VIr8 (I4/mmm)

The starting structure is a calculated one from the Open Quantum Materials Database.

The geometry is from r2SCAN (our DFT code, 500 eV cutoff) under symmetry constraints. Single-point runs followed with the hybrid HSE06 (our DFT code). Values from PBEsol (our DFT code) and the machine-learned potential MACE-MPA-0 follow a separate relaxation.

Computing times, on virtual CPUs of a shared AMD EPYC server
Method | k-points | One run
r2SCAN (our DFT code) | 8×8×8 | 64 s on 1 CPU
r2SCAN (VASP) | 8×8×8 | not given
PBEsol (our DFT code) | 8×8×8 | 45 s on 1 CPU
r2SCAN+SOC (our DFT code) | 8×8×8 | 77 s on 2 CPUs
r2SCAN-L (VASP) | 8×8×8 | not given
HSE06 (our DFT code) | 8×8×8 | 55 s on 12 CPUs
HSEsol (our DFT code) | 8×8×8 | 51 s on 12 CPUs
MACE-MPA-0 | n/a | under 1 s on 1 CPU
One run is the wall time to compute the 9-atom cell from scratch, at fixed geometry with those k-points, plus any analysis of its bands, orbitals and charges, which differs between methods.

HSE06 tends to make a metal's bands too wide and its moments too large, so a GGA is often nearer to measurement. The density of states is a broadened average over interpolated bands, and can be 20% or more from the value at the Fermi level itself.

The crystal is tetragonal (I4/mmm). Its primitive cell in fractional coordinates:
a, b, c = 6.057, 6.057, 6.057 Å; α, β, γ = 95.72°, 95.72°, 143.18°
V 0 0 0
Ir 0.3376 0.3376 0.6753
Ir 0.6624 0.6624 0.3247
Ir 0.3376 0.6624 0
Ir 0.6624 0.3376 0
Ir 0 0.3304 0.3304
Ir 0 0.6696 0.6696
Ir 0.3304 0 0.3304
Ir 0.6696 0 0.6696

Formation energy (eV/atom): r2SCAN gives −0.221, PBEsol gives −0.205, MACE-MPA-0 gives −0.198
Volume per atom (Å³): r2SCAN gives 14.04, PBEsol gives 13.87, MACE-MPA-0 gives 14.31
Bulk modulus (GPa): PBEsol gives 371, MACE-MPA-0 gives 395
Density of states at E_F (states/eV per atom): r2SCAN gives 0.81, HSE06 gives 0.67, PBEsol gives 0.84
Shear modulus (GPa): PBEsol gives 231, MACE-MPA-0 gives 210
Debye temperature from elasticity (K): PBEsol gives 454, MACE-MPA-0 gives 437
Highest phonon at Γ (cm⁻¹): PBEsol gives 249, MACE-MPA-0 gives 211

It has no band gap in r2SCAN, and the states at the Fermi level are mainly Ir d. It has none in HSE06 or HSEsol either.

At 0 K, PBEsol finds no imaginary vibration at the zone centre.